Crystal record: ScCuAg4 (R3m)

This crystal was derived from ScCu5 (F-43m) by replacing 80% of the Cu by Ag in an ordered pattern.

Method
The geometry is from r2SCAN (VASP, 500 eV cutoff) under symmetry constraints. Values from PBEsol (Quantum ESPRESSO) and the machine-learned potential PET-MAD-S 1.6 follow a separate relaxation.

Computing times, on virtual CPUs of a shared Intel Xeon server
Method | k-points | One run
r2SCAN (VASP) | 10×10×10 | not given
r2SCAN (GPAW) | 10×10×10 | 4.5 min on 8 CPUs
PBEsol (Quantum ESPRESSO) | 10×10×10 | not given
MS-PBEl (VASP) | 10×10×10 | not given
PET-MAD-S 1.6 | n/a | under 1 s on 1 CPU
One run is the wall time to compute the 6-atom cell from scratch, at fixed geometry with those k-points, plus any analysis of its bands, orbitals and charges, which differs between methods.

A machine-learned potential finds that this structure, once disturbed, distorts and gains at least 5 meV per atom. The density of states is a broadened average over interpolated bands, and can be 20% or more from the value at the Fermi level itself. The k-mesh alone can make changes of about 3% in the density of states, so its trend here is hardly resolved.

Structure
The crystal is trigonal (R3m). Its primitive cell in JSON:
{"lattice_angstrom": [[-0.182, 3.6496, 3.6496], [3.6496, -0.182, 3.6496], [3.6496, 3.6496, -0.182]], "species": ["Sc", "Ag", "Ag", "Ag", "Ag", "Cu"], "fractional": [[0.9988, 0.9988, 0.9988], [0.7505, 0.7505, 0.7505], [0.3753, 0.8745, 0.3753], [0.3753, 0.3753, 0.8745], [0.8745, 0.3753, 0.3753], [0.3755, 0.3755, 0.3755]]}

Properties
Property | Method and value
Formation energy (eV/atom) | r2SCAN gives −0.061, PBEsol gives −0.090, PET-MAD-S 1.6 gives −0.072
Volume per atom (Å³) | r2SCAN gives 17.41, PBEsol gives 16.91, PET-MAD-S 1.6 gives 17.42
Bulk modulus (GPa) | PET-MAD-S 1.6 gives 91
Density of states within 0.4 eV of E_F (states/eV per atom) | r2SCAN gives 0.51, PBEsol gives 0.53

It has no band gap in r2SCAN.

Stability
At 0 K, PET-MAD-S 1.6 finds a vibration that is very soft or unstable.